Relaxed structures: CsSeO4

Films of CsSeO4 with (001) faces were cut to different thicknesses. Each has the bulk's composition, and bare surfaces. Indices refer to the conventional cell of the ordered crystal (I41/amd). The in-plane lattice was held at the bulk's, and all atoms relaxed.

CsSeO4 (I41/amd), relaxed in PBEsol:
{"group": "I4_1/amd", "origin": 2, "cell": {"a": 5.714, "c": 14.595}, "sites": [["Cs", "4b", 0, 0.25, 0.375], ["O", "16h", 0, 0.0116, 0.8103], ["Se", "4a", 0, 0.25, 0.875]]}

The (001) surface of CsSeO4 (I41/amd), 3.6 Å film, relaxed in PBEsol:
6
Lattice="5.7137 0 0 0 5.7137 0 0 0 14.8899" pbc="T T F"
O 1.491 0 6.5
O 4.222 0 6.5
Se 2.857 0 7.445
Cs 0 2.857 7.445
O 2.857 1.366 8.39
O 2.857 4.348 8.39

The (001) surface of CsSeO4 (I41/amd), 7.3 Å film, relaxed in PBEsol:
12
Lattice="5.7137 0 0 0 5.7137 0 0 0 18.5387" pbc="T T F"
O 1.498 0 6.626
O 4.216 0 6.626
Cs 0 2.857 7.39
Se 2.857 0 7.574
O 2.857 1.373 8.509
O 2.857 4.341 8.509
O 0 1.373 10.029
O 0 4.341 10.029
Se 0 0 10.965
Cs 2.857 2.857 11.149
O 1.359 0 11.913
O 4.355 0 11.913

The (001) surface of CsSeO4 (I41/amd), 10.9 Å film, relaxed in PBEsol:
18
Lattice="5.7137 0 0 0 5.7137 0 0 0 22.1874" pbc="T T F"
O 1.496 0 6.546
O 4.218 0 6.546
Se 2.857 0 7.492
Cs 0 2.857 7.457
O 2.857 1.369 8.432
O 2.857 4.345 8.432
O 0 1.362 10.148
O 0 4.352 10.148
Se 0 0 11.094
Cs 2.857 2.857 11.094
O 1.362 0 12.04
O 4.352 0 12.04
O 1.369 2.857 13.755
O 4.345 2.857 13.755
Cs 2.857 0 14.731
Se 0 2.857 14.695
O 0 1.496 15.641
O 0 4.218 15.641

The (001) surface of CsSeO4 (I41/amd), 14.6 Å film, relaxed in PBEsol:
24
Lattice="5.7137 0 0 0 5.7137 0 0 0 25.8362" pbc="T T F"
O 1.497 0 6.58
O 4.217 0 6.58
Cs 0 2.857 7.428
Se 2.857 0 7.527
O 2.857 1.371 8.465
O 2.857 4.343 8.465
O 0 1.364 10.084
O 0 4.35 10.084
Se 0 0 11.028
Cs 2.857 2.857 11.145
O 1.361 0 11.974
O 4.353 0 11.974
O 1.361 2.857 13.862
O 4.353 2.857 13.862
Cs 2.857 0 14.691
Se 0 2.857 14.808
O 0 1.493 15.752
O 0 4.221 15.752
O 2.857 1.486 17.371
O 2.857 4.228 17.371
Se 2.857 2.857 18.309
Cs 0 0 18.408
O 1.497 2.857 19.256
O 4.217 2.857 19.256
